Relaxed structures: PbSn2Se3

In PbSn2Se3, every Sn atom was replaced by Mg, Ge or Cd. Each began in the structure of PbSn2Se3, and the atoms and the lattice relaxed within its symmetry.

PbSn2Se3 (P-3m1), relaxed in PBE (VASP):
{"group": "P-3m1", "cell": {"a": 4.317, "c": 10.597}, "sites": [["Pb", "1a", 0, 0, 0], ["Se", "1b", 0, 0, 0.5], ["Se", "2d", "1/3", "2/3", 0.1736], ["Sn", "2d", "1/3", "2/3", 0.6636]]}

PbGe2Se3 (P-3m1), held on the lattice of PbSn2Se3, relaxed in PBE (VASP):
{"group": "P-3m1", "cell": {"a": 4.318, "c": 10.597}, "sites": [["Ge", "2d", "1/3", "2/3", 0.6567], ["Pb", "1a", 0, 0, 0], ["Se", "1b", 0, 0, 0.5], ["Se", "2d", "1/3", "2/3", 0.1885]]}
